Relaxed structures: LaNi4Al

In LaNi4Al, a fraction x of the Al atoms was replaced by Ga. Every composition used one cell of 12 atoms with 2 of these sites, and the atoms and the lattice relaxed.

LaNi4Ga (P-6m2), relaxed in PBEsol:
{"group": "P-6m2", "cell": {"a": 5.111, "c": 3.827}, "sites": [["Ga", "1c", "1/3", "2/3", 0], ["La", "1a", 0, 0, 0], ["Ni", "1e", "2/3", "1/3", 0], ["Ni", "3k", 0.5031, 0.0062, 0.5]]}
